Relaxed structures: MgHg2ZnSe4

The Mg and Hg atoms of MgHg2ZnSe4 were arranged in different patterns on the sites that they share. All patterns used one cell of 16 atoms with 6 of these sites, and the atoms and the lattice relaxed.

MgHg2ZnSe4 (P-4m2), relaxed in PBEsol (VASP):
{"group": "P-4m2", "cell": {"a": 4.216, "c": 11.927}, "sites": [["Hg", "2f", 0.5, 0.5, 0.2569], ["Mg", "1a", 0, 0, 0], ["Se", "2g", 0, 0.5, 0.3916], ["Se", "2g", 0, 0.5, 0.8778], ["Zn", "1d", 0, 0, 0.5]]}
